Relaxed structures: CuAl7

One point defect at a time was put into CuAl7: Al vacancy (site 1 of 4); Cu-on-Al antisite (site 3 of 4); Cu-on-Al antisite (site 4 of 4). The perfect cell has 32 atoms. Its lattice was held, and the atoms relaxed.

CuAl7 (P4/mmm), relaxed in r2SCAN:
{"group": "P4/mmm", "cell": {"a": 3.945, "c": 7.857}, "sites": [["Al", "1a", 0, 0, 0], ["Al", "1b", 0, 0, 0.5], ["Al", "1c", 0.5, 0.5, 0], ["Al", "4i", 0, 0.5, 0.2587], ["Cu", "1d", 0.5, 0.5, 0.5]]}

CuAl7 (P4/mmm), relaxed in PBEsol:
{"group": "P4/mmm", "cell": {"a": 3.955, "c": 7.881}, "sites": [["Al", "1a", 0, 0, 0], ["Al", "1b", 0, 0, 0.5], ["Al", "1c", 0.5, 0.5, 0], ["Al", "4i", 0, 0.5, 0.2596], ["Cu", "1d", 0.5, 0.5, 0.5]]}

A neutral Al vacancy (site 1 of 4) in CuAl7 (P4/mmm), 32-atom cell, relaxed in r2SCAN:
{"group": "Imm2", "cell": {"a": 7.889, "b": 7.889, "c": 15.713}, "sites": [["Al", "2a", 0, 0, 0.1352], ["Al", "2a", 0, 0, 0.3622], ["Al", "2a", 0, 0, 0.6294], ["Al", "2a", 0, 0, 0.8731], ["Al", "2b", 0, 0.5, 0.3733], ["Al", "2b", 0, 0.5, 0.6292], ["Al", "2b", 0, 0.5, 0.871], ["Al", "4c", 0.248, 0, 0.0022], ["Al", "4c", 0.2492, 0.5, 0.999], ["Al", "4d", 0, 0.2487, 0.4998], ["Al", "4d", 0, 0.2501, 0.7498], ["Al", "4d", 0, 0.2537, 0.0018], ["Al", "4d", 0, 0.2733, 0.2459], ["Al", "8e", 0.2469, 0.2574, 0.1292], ["Al", "8e", 0.249, 0.2497, 0.37], ["Cu", "4c", 0.2435, 0, 0.7527], ["Cu", "4c", 0.245, 0.5, 0.7488]]}

A neutral Al vacancy (site 1 of 4) in CuAl7 (P4/mmm), 32-atom cell, relaxed in PBEsol:
{"group": "Imm2", "cell": {"a": 7.91, "b": 7.91, "c": 15.761}, "sites": [["Al", "2a", 0, 0, 0.1391], ["Al", "2a", 0, 0, 0.3573], ["Al", "2a", 0, 0, 0.6297], ["Al", "2a", 0, 0, 0.8731], ["Al", "2b", 0, 0.5, 0.3756], ["Al", "2b", 0, 0.5, 0.6291], ["Al", "2b", 0, 0.5, 0.8708], ["Al", "4c", 0.2464, 0, 0.0031], ["Al", "4c", 0.2493, 0.5, 0.9988], ["Al", "4d", 0, 0.2475, 0.4997], ["Al", "4d", 0, 0.25, 0.7497], ["Al", "4d", 0, 0.2544, 0.0027], ["Al", "4d", 0, 0.2837, 0.2444], ["Al", "8e", 0.2468, 0.2583, 0.1296], ["Al", "8e", 0.2483, 0.2493, 0.3692], ["Cu", "4c", 0.2414, 0.5, 0.7486], ["Cu", "4c", 0.2421, 0, 0.7529]]}

A neutral Cu-on-Al antisite (site 3 of 4) in CuAl7 (P4/mmm), 32-atom cell, relaxed in r2SCAN:
{"group": "I4/mmm", "cell": {"a": 7.889, "c": 15.713}, "sites": [["Al", "2a", 0, 0, 0], ["Al", "4c", 0, 0.5, 0], ["Al", "8f", 0.25, 0.25, 0.25], ["Al", "8h", 0.245, 0.245, 0.5], ["Al", "16n", 0, 0.2474, 0.3717], ["Al", "16n", 0, 0.2509, 0.1287], ["Cu", "2b", 0, 0, 0.5], ["Cu", "4d", 0, 0.5, 0.25], ["Cu", "4e", 0, 0, 0.2498]]}

A neutral Cu-on-Al antisite (site 3 of 4) in CuAl7 (P4/mmm), 32-atom cell, relaxed in PBEsol:
{"group": "I4/mmm", "cell": {"a": 7.91, "c": 15.761}, "sites": [["Al", "2b", 0, 0, 0.5], ["Al", "4c", 0, 0.5, 0], ["Al", "8f", 0.25, 0.25, 0.25], ["Al", "8h", 0.2444, 0.2444, 0], ["Al", "16n", 0, 0.2471, 0.1286], ["Al", "16n", 0, 0.2509, 0.3709], ["Cu", "2a", 0, 0, 0], ["Cu", "4d", 0, 0.5, 0.25], ["Cu", "4e", 0, 0, 0.2499]]}

A neutral Cu-on-Al antisite (site 4 of 4) in CuAl7 (P4/mmm), 32-atom cell, relaxed in r2SCAN:
{"group": "I4/mmm", "cell": {"a": 7.889, "c": 15.713}, "sites": [["Al", "2b", 0, 0, 0.5], ["Al", "4c", 0, 0.5, 0], ["Al", "4d", 0, 0.5, 0.25], ["Al", "4e", 0, 0, 0.2495], ["Al", "8f", 0.25, 0.25, 0.25], ["Al", "16n", 0, 0.2445, 0.1155], ["Al", "16n", 0, 0.2511, 0.3789], ["Cu", "2a", 0, 0, 0], ["Cu", "8h", 0.2462, 0.2462, 0.5]]}

A neutral Cu-on-Al antisite (site 4 of 4) in CuAl7 (P4/mmm), 32-atom cell, relaxed in PBEsol:
{"group": "I4/mmm", "cell": {"a": 7.91, "c": 15.761}, "sites": [["Al", "2b", 0, 0, 0.5], ["Al", "4c", 0, 0.5, 0], ["Al", "4d", 0, 0.5, 0.25], ["Al", "4e", 0, 0, 0.2492], ["Al", "8f", 0.25, 0.25, 0.25], ["Al", "16n", 0, 0.2441, 0.1144], ["Al", "16n", 0, 0.2513, 0.3792], ["Cu", "2a", 0, 0, 0], ["Cu", "8h", 0.2462, 0.2462, 0.5]]}
